Crystal record: Au6InSn2 (C2/m)

The starting structure is a calculated one from the Alexandria database (agm005713810).

How was it computed?
PBEsol: plane-wave DFT (VASP), gave the structure

Computing times, on virtual CPUs of a shared Intel Xeon server
Method | k-points | One run
PBEsol (VASP) | 7×7×4 | 5.5 min on 1 CPU
HSE06 (VASP) | 6×6×4 | 25 min on 16 CPUs
One run is the wall time to compute the 9-atom cell from scratch, at fixed geometry with those k-points, plus any analysis of its bands, orbitals and charges, which differs between methods. HSE06 (VASP) takes its exact exchange from every second k-point along each axis.

A machine-learned potential finds that this structure, once disturbed, distorts and gains at least 15 meV per atom. The density of states is a broadened average over interpolated bands, and can be 20% or more from the value at the Fermi level itself. The k-mesh alone can make changes of about 3% in the density of states, so its trend here is hardly resolved.

Where are the atoms?
The crystal is monoclinic (C2/m). Its primitive cell in JSON:
{"lattice_angstrom": [[4.2922, -2.4697, 0.0002], [4.2922, 2.4697, 0.0002], [-2.2596, 0.0, 8.3478]], "species": ["In", "Sn", "Sn", "Au", "Au", "Au", "Au", "Au", "Au"], "fractional": [[0.0, 0.0, 0.0], [0.2917, 0.2917, 0.3625], [0.7083, 0.7083, 0.6375], [0.0522, 0.0522, 0.6804], [0.9478, 0.9478, 0.3196], [0.3346, 0.3346, 0.0189], [0.6654, 0.6654, 0.9811], [0.3897, 0.3897, 0.7008], [0.6103, 0.6103, 0.2992]]}

What does the calculation predict?
Property | PBEsol
Formation energy (eV/atom) | −0.108
Volume per atom (Å³) | 19.66
Density of states at E_F (states/eV per atom) | 0.35

It has no band gap in PBEsol. It has none in HSE06 either. r2SCAN in the program VASP has no result, as its relaxation didn't settle in 14 steps. r2SCAN in the program GPAW has no result, as its relaxation didn't settle in 14 steps.